Relaxed structures: Ti3Ir2NiAl3

In Ti3Ir2NiAl3, one Al atom in 9 was replaced by Si, Ga or Sn. All runs used one cell of 27 atoms, in which the atoms and the lattice relaxed.

Ti3Ir2NiAl3 (P-62m), relaxed in PBEsol:
{"group": "P-62m", "cell": {"a": 7.098, "c": 2.991}, "sites": [["Al", "3g", 0, 0.7348, 0.5], ["Ir", "2d", "1/3", "2/3", 0.5], ["Ni", "1a", 0, 0, 0], ["Ti", "3f", 0, 0.3895, 0]]}

Ti3Ir2NiAl3 (P-62m), relaxed in HSE06:
{"group": "P-62m", "cell": {"a": 7.1, "c": 3.007}, "sites": [["Al", "3g", 0, 0.7378, 0.5], ["Ir", "2d", "1/3", "2/3", 0.5], ["Ni", "1a", 0, 0, 0], ["Ti", "3f", 0, 0.3929, 0]]}

Ti3Ir2NiAl3 (P-62m), relaxed in HSE12s:
{"group": "P-62m", "cell": {"a": 7.089, "c": 3.0}, "sites": [["Al", "3g", 0, 0.739, 0.5], ["Ir", "2d", "1/3", "2/3", 0.5], ["Ni", "1a", 0, 0, 0], ["Ti", "3f", 0, 0.3946, 0]]}

Si substituting for Al in Ti3Ir2NiAl3 (P-62m), 1 in 9, relaxed in r2SCAN:
{"group": "Amm2", "cell": {"a": 9.058, "b": 12.259, "c": 7.097}, "sites": [["Al", "4c", 0.3348, 0, 0.7385], ["Al", "4d", 0, 0.1352, 0.1392], ["Al", "8f", 0.3296, 0.1293, 0.1296], ["Ir", "4d", 0, 0.1654, 0.504], ["Ir", "8f", 0.3325, 0.167, 0.5], ["Ni", "2b", 0.5, 0, 0.0008], ["Ni", "4c", 0.1525, 0, 0.99], ["Si", "2a", 0, 0, 0.7288], ["Ti", "2b", 0.5, 0, 0.3893], ["Ti", "4c", 0.1671, 0, 0.3906], ["Ti", "4e", 0.5, 0.1961, 0.8048], ["Ti", "8f", 0.166, 0.1929, 0.8071]]}

Si substituting for Al in Ti3Ir2NiAl3 (P-62m), 1 in 9, relaxed in PBEsol:
{"group": "Amm2", "cell": {"a": 8.969, "b": 12.239, "c": 7.083}, "sites": [["Al", "4c", 0.1656, 0, 0.7361], ["Al", "4e", 0.5, 0.136, 0.1398], ["Al", "8f", 0.1699, 0.1304, 0.1307], ["Ir", "4e", 0.5, 0.1653, 0.5039], ["Ir", "8f", 0.1675, 0.1671, 0.4999], ["Ni", "2a", 0, 0, 0.0001], ["Ni", "4c", 0.347, 0, 0.9908], ["Si", "2b", 0.5, 0, 0.7274], ["Ti", "2a", 0, 0, 0.3883], ["Ti", "4c", 0.3329, 0, 0.3895], ["Ti", "4d", 0, 0.1955, 0.8053], ["Ti", "8f", 0.3342, 0.1921, 0.8078]]}

Si substituting for Al in Ti3Ir2NiAl3 (P-62m), 1 in 9, relaxed in HSE06:
{"group": "Amm2", "cell": {"a": 9.018, "b": 12.238, "c": 7.084}, "sites": [["Al", "4c", 0.3348, 0, 0.7386], ["Al", "4d", 0, 0.1341, 0.1381], ["Al", "8f", 0.3302, 0.1292, 0.1294], ["Ir", "4d", 0, 0.1654, 0.5039], ["Ir", "8f", 0.3325, 0.167, 0.5], ["Ni", "2b", 0.5, 0, 0.0003], ["Ni", "4c", 0.1543, 0, 0.9901], ["Si", "2a", 0, 0, 0.7309], ["Ti", "2b", 0.5, 0, 0.391], ["Ti", "4c", 0.1674, 0, 0.3931], ["Ti", "4e", 0.5, 0.1968, 0.8037], ["Ti", "8f", 0.1661, 0.194, 0.8064]]}

Si substituting for Al in Ti3Ir2NiAl3 (P-62m), 1 in 9, relaxed in HSE12s:
{"group": "Amm2", "cell": {"a": 8.996, "b": 12.216, "c": 7.074}, "sites": [["Al", "4c", 0.335, 0, 0.7397], ["Al", "4d", 0, 0.1332, 0.1374], ["Al", "8f", 0.3303, 0.1286, 0.1289], ["Ir", "4d", 0, 0.1656, 0.5039], ["Ir", "8f", 0.3325, 0.167, 0.5], ["Ni", "2b", 0.5, 0, 0.0004], ["Ni", "4c", 0.1547, 0, 0.9896], ["Si", "2a", 0, 0, 0.7319], ["Ti", "2b", 0.5, 0, 0.3928], ["Ti", "4c", 0.1675, 0, 0.3951], ["Ti", "4e", 0.5, 0.1976, 0.8028], ["Ti", "8f", 0.1662, 0.195, 0.8056]]}

Ga substituting for Al in Ti3Ir2NiAl3 (P-62m), 1 in 9, relaxed in r2SCAN:
{"group": "Amm2", "cell": {"a": 9.048, "b": 12.303, "c": 7.12}, "sites": [["Al", "4c", 0.1654, 0, 0.7369], ["Al", "4e", 0.5, 0.1324, 0.135], ["Al", "8f", 0.1676, 0.1312, 0.1314], ["Ga", "2b", 0.5, 0, 0.7318], ["Ir", "4e", 0.5, 0.1685, 0.4983], ["Ir", "8f", 0.167, 0.1669, 0.4997], ["Ni", "2a", 0, 0, 0.0004], ["Ni", "4c", 0.3363, 0, 0.9991], ["Ti", "2a", 0, 0, 0.3907], ["Ti", "4c", 0.3333, 0, 0.3924], ["Ti", "4d", 0, 0.1957, 0.8043], ["Ti", "8f", 0.3339, 0.194, 0.8053]]}

Ga substituting for Al in Ti3Ir2NiAl3 (P-62m), 1 in 9, relaxed in PBEsol:
{"group": "Amm2", "cell": {"a": 8.962, "b": 12.281, "c": 7.103}, "sites": [["Al", "4c", 0.1657, 0, 0.7349], ["Al", "4e", 0.5, 0.1333, 0.1358], ["Al", "8f", 0.1676, 0.1321, 0.1324], ["Ga", "2b", 0.5, 0, 0.73], ["Ir", "4e", 0.5, 0.1685, 0.4985], ["Ir", "8f", 0.167, 0.1669, 0.4997], ["Ni", "2a", 0, 0, 0.0002], ["Ni", "4c", 0.3364, 0, 0.9992], ["Ti", "2a", 0, 0, 0.3894], ["Ti", "4c", 0.3334, 0, 0.3912], ["Ti", "4d", 0, 0.195, 0.8049], ["Ti", "8f", 0.334, 0.1932, 0.8058]]}

Ga substituting for Al in Ti3Ir2NiAl3 (P-62m), 1 in 9, relaxed in HSE06:
{"group": "Amm2", "cell": {"a": 9.012, "b": 12.285, "c": 7.107}, "sites": [["Al", "4c", 0.3342, 0, 0.7377], ["Al", "4d", 0, 0.1316, 0.1338], ["Al", "8f", 0.3327, 0.1308, 0.131], ["Ga", "2a", 0, 0, 0.7335], ["Ir", "4d", 0, 0.1684, 0.4983], ["Ir", "8f", 0.333, 0.1669, 0.4996], ["Ni", "2b", 0.5, 0, 0.9999], ["Ni", "4c", 0.165, 0, 0.9999], ["Ti", "2b", 0.5, 0, 0.3927], ["Ti", "4c", 0.1668, 0, 0.3942], ["Ti", "4e", 0.5, 0.1966, 0.8031], ["Ti", "8f", 0.1662, 0.1953, 0.8044]]}

Ga substituting for Al in Ti3Ir2NiAl3 (P-62m), 1 in 9, relaxed in HSE12s:
{"group": "Amm2", "cell": {"a": 8.991, "b": 12.265, "c": 7.095}, "sites": [["Al", "4c", 0.3341, 0, 0.7389], ["Al", "4d", 0, 0.1309, 0.1331], ["Al", "8f", 0.3328, 0.1303, 0.1304], ["Ga", "2a", 0, 0, 0.7347], ["Ir", "4d", 0, 0.1684, 0.4984], ["Ir", "8f", 0.333, 0.1669, 0.4996], ["Ni", "2b", 0.5, 0, 0], ["Ni", "4c", 0.1651, 0, 0], ["Ti", "2b", 0.5, 0, 0.3944], ["Ti", "4c", 0.1668, 0, 0.3958], ["Ti", "4e", 0.5, 0.1974, 0.8022], ["Ti", "8f", 0.1662, 0.1962, 0.8035]]}

Sn substituting for Al in Ti3Ir2NiAl3 (P-62m), 1 in 9, relaxed in r2SCAN:
{"group": "Amm2", "cell": {"a": 9.086, "b": 12.371, "c": 7.15}, "sites": [["Al", "4c", 0.3385, 0, 0.7338], ["Al", "4d", 0, 0.1293, 0.1312], ["Al", "8f", 0.3378, 0.1345, 0.1331], ["Ir", "4d", 0, 0.1701, 0.4935], ["Ir", "8f", 0.3331, 0.1665, 0.499], ["Ni", "2b", 0.5, 0, 0.0011], ["Ni", "4c", 0.1797, 0, 0.0084], ["Sn", "2a", 0, 0, 0.7411], ["Ti", "2b", 0.5, 0, 0.3886], ["Ti", "4c", 0.1704, 0, 0.384], ["Ti", "4e", 0.5, 0.1933, 0.8056], ["Ti", "8f", 0.1695, 0.198, 0.8069]]}

Sn substituting for Al in Ti3Ir2NiAl3 (P-62m), 1 in 9, relaxed in PBEsol:
{"group": "Amm2", "cell": {"a": 8.989, "b": 12.354, "c": 7.137}, "sites": [["Al", "4c", 0.3383, 0, 0.7311], ["Al", "4d", 0, 0.1299, 0.1318], ["Al", "8f", 0.3375, 0.1357, 0.1344], ["Ir", "4d", 0, 0.1702, 0.4937], ["Ir", "8f", 0.3331, 0.1666, 0.4992], ["Ni", "2b", 0.5, 0, 0.0008], ["Ni", "4c", 0.1807, 0, 0.0081], ["Sn", "2a", 0, 0, 0.7397], ["Ti", "2b", 0.5, 0, 0.3862], ["Ti", "4c", 0.1704, 0, 0.3835], ["Ti", "4e", 0.5, 0.1925, 0.8064], ["Ti", "8f", 0.1693, 0.1972, 0.8074]]}

Sn substituting for Al in Ti3Ir2NiAl3 (P-62m), 1 in 9, relaxed in HSE06:
{"group": "Amm2", "cell": {"a": 9.056, "b": 12.344, "c": 7.133}, "sites": [["Al", "4c", 0.1621, 0, 0.7358], ["Al", "4e", 0.5, 0.1298, 0.1314], ["Al", "8f", 0.1627, 0.1334, 0.1319], ["Ir", "4e", 0.5, 0.1697, 0.4941], ["Ir", "8f", 0.1668, 0.1665, 0.4989], ["Ni", "2a", 0, 0, 0.0009], ["Ni", "4c", 0.3231, 0, 0.0086], ["Sn", "2b", 0.5, 0, 0.7407], ["Ti", "2a", 0, 0, 0.3914], ["Ti", "4c", 0.3297, 0, 0.3859], ["Ti", "4d", 0, 0.1945, 0.8042], ["Ti", "8f", 0.3305, 0.1989, 0.806]]}

Sn substituting for Al in Ti3Ir2NiAl3 (P-62m), 1 in 9, relaxed in HSE12s:
{"group": "Amm2", "cell": {"a": 9.037, "b": 12.324, "c": 7.12}, "sites": [["Al", "4c", 0.3376, 0, 0.7375], ["Al", "4d", 0, 0.1296, 0.1312], ["Al", "8f", 0.337, 0.1325, 0.131], ["Ir", "4d", 0, 0.1695, 0.4944], ["Ir", "8f", 0.3332, 0.1665, 0.499], ["Ni", "2b", 0.5, 0, 0.0009], ["Ni", "4c", 0.1757, 0, 0.0087], ["Sn", "2a", 0, 0, 0.7413], ["Ti", "2b", 0.5, 0, 0.3936], ["Ti", "4c", 0.1701, 0, 0.3874], ["Ti", "4e", 0.5, 0.1958, 0.8031], ["Ti", "8f", 0.1693, 0.1997, 0.8049]]}
